Relaxed structures: Ca2Mn3O8

In Ca2Mn3O8, one Mn atom in 6 (site 2 of 2) was replaced by Cr or Sb. All runs used one cell of 26 atoms, in which the atoms and the lattice relaxed.

Ca2Mn3O8 (C2/m), spin-polarized, relaxed in PBEsol (Quantum ESPRESSO):
{"group": "C2/m", "cell": {"a": 10.956, "b": 5.81, "c": 4.921, "beta": 109.58}, "sites": [["Ca", "4i", 0.2251, 0.5, 0.6663], ["Mn", "2c", 0, 0, 0.5], ["Mn", "4g", 0, 0.259, 0], ["O", "4i", 0.0966, 0, 0.9023], ["O", "4i", 0.1027, 0.5, 0.9565], ["O", "8j", 0.1007, 0.2227, 0.3916]]}

Cr substituting for Mn (site 2 of 2) in Ca2Mn3O8 (C2/m), 1 in 6, spin-polarized, relaxed in PBEsol (Quantum ESPRESSO):
26
Lattice="0 -5.8604 0 -5.4781 -2.9302 0.0141 3.3189 0 -9.2335" pbc="T T T"
O 2.124 -2.874 -9.051
O 2.079 -5.874 -8.772
Ca 0.301 -2.943 -7.694
O -1.706 -7.526 -7.443
O -1.709 -4.225 -7.396
Mn 2.474 -0.011 -6.928
O 1.199 -4.568 -6.43
O 1.197 -1.312 -6.428
Ca -0.801 -5.876 -6.168
O -2.605 -2.937 -5.047
O -2.627 -5.87 -4.816
Mn 1.659 -4.352 -4.617
Mn 1.659 -1.53 -4.617
O 0.468 -2.94 -4.403
O 0.446 -5.867 -4.172
Ca -1.358 -2.946 -3.051
O -3.358 -7.499 -2.789
O -3.357 -4.243 -2.791
Mn -4.633 -2.941 -2.291
O -0.453 -4.596 -1.776
O -0.451 -1.294 -1.823
Ca -2.46 -5.874 -1.525
O -4.239 -2.944 -0.447
O -4.283 -5.804 -0.168
Cr 0 -4.252 0
Mn 0 -1.459 0

Sb substituting for Mn (site 2 of 2) in Ca2Mn3O8 (C2/m), 1 in 6, spin-polarized, relaxed in PBEsol (Quantum ESPRESSO):
26
Lattice="0 -5.9482 0 -5.4957 -2.9741 0.0074 3.3178 0 -9.3242" pbc="T T T"
O 2.049 -2.817 -9.119
O 2.069 -5.937 -8.848
Ca 0.295 -3.008 -7.674
O -1.726 -4.284 -7.482
O -1.697 -7.633 -7.39
Mn -3.019 -3.025 -6.935
O 1.205 -4.67 -6.479
O 1.193 -1.336 -6.474
Ca -0.808 -5.931 -6.187
O -2.629 -3.012 -5.094
O -2.644 -5.982 -4.851
Mn 1.659 -4.437 -4.662
Mn 1.659 -1.583 -4.662
O 0.466 -3.008 -4.465
O 0.451 -5.986 -4.223
Ca -1.37 -2.956 -3.13
O -3.383 -7.644 -2.838
O -3.37 -4.31 -2.843
Mn 0.841 -0.051 -2.382
O -0.481 -4.659 -1.927
O -0.451 -1.31 -1.834
Ca -2.473 -5.982 -1.643
O -4.247 -2.963 -0.469
O -4.227 -5.791 -0.198
Sb 0 -4.331 0
Mn 0 -1.447 0
